Gd2Rh3Si5 (Ibam)

The starting structure is that of Dy2Rh3Si5 (Ibam), with Dy replaced by Gd.

Method
VASP relaxed the atoms and the lattice in PBE+U, with PBE PAW potentials (Si, Rh_pv, Gd), a 520 eV cutoff, Gaussian smearing of 0.1 eV, U = 6 eV on Gd f and 5×5×5 k-points along the computed cell's own vectors. The spins are collinear and spin–orbit coupling is left out, so no moment has an orbital part. An atom's moment is the part within a sphere round it, so the atoms' moments needn't add up to the cell's. In a test, a search of spin orders like the one below ended with antiparallel spins for three in four known antiferromagnets, and with parallel ones for seven in eight ferromagnets.

Computing times, on virtual CPUs of a shared Intel Xeon server
Method | k-points | Work | Runs | Total CPU time
PBE+U (VASP) | 5×5×5 | 1 cell of 20 atoms, relaxed | 7 | 98 h
A total includes any relaxation, mostly from another method's geometry, and further runs for band edges, spin states, other properties or references, whose cells and meshes can differ.

The PBE+U formation energy is against the pure elements, each relaxed by the same method, and has no fitted corrections. In a test on known compounds, such values lay typically 0.05 eV per atom from measured enthalpies, and over 0.18 in one case of ten. It doesn't show whether the crystal is stable against other compounds.

Structure
The crystal is orthorhombic (Ibam). Its 20-atom cell in fractional coordinates:
a, b, c = 8.189, 8.189, 8.189 Å; α, β, γ = 105.5°, 88.96°, 138.67°
Si 0.3946 0.3431 0.7377
Si 0.6054 0.6569 0.2623
Si 0.1054 0.8431 0.9485
Si 0.8946 0.1569 0.0515
Si 0.972 0.75 0.222
Si 0.528 0.75 0.778
Si 0.028 0.25 0.778
Si 0.25 0.75 0.5
Si 0.75 0.25 0.5
Si 0.472 0.25 0.222
Rh 0.25 0.25 0
Rh 0.6396 0.8916 0.5312
Rh 0.1396 0.6084 0.748
Rh 0.8604 0.3916 0.252
Rh 0.75 0.75 0
Rh 0.3604 0.1084 0.4688
Gd 0.1314 0.268 0.3994
Gd 0.8686 0.732 0.6006
Gd 0.3686 0.768 0.1367
Gd 0.6314 0.232 0.8633

Spin moments in μB, in the same order of atoms:
PBE+U: 0.00 0.00 0.00 0.00 0.00 0.00 0.00 0.00 0.00 0.00 0.00 0.00 0.00 0.00 0.00 0.00 6.90 −6.90 −6.90 6.90

Results
Net spin moment of the 20-atom cell: PBE+U gives 0.00 μB
Formation energy: PBE+U gives −0.954 eV/atom
Volume: PBE+U gives 16.74 Å³ per atom

In PBE+U the state given has antiparallel spins that cancel, and no gap or one of under 0.1 eV. Its spins started with sizes of 7 μB on Gd. The crystal was first relaxed from a start with parallel spins, and two other patterns of signs were then tried at that geometry. The lower lay 4 meV per atom of Gd below the first state, so it was relaxed in its turn and is the one given. The first had parallel spins, with a net moment of 28.49 μB for this cell. So small a difference leaves the true order open. The relaxation kept the symmetry of the atoms and their starting spins. Any distortions of under 0.02 Å were then averaged out.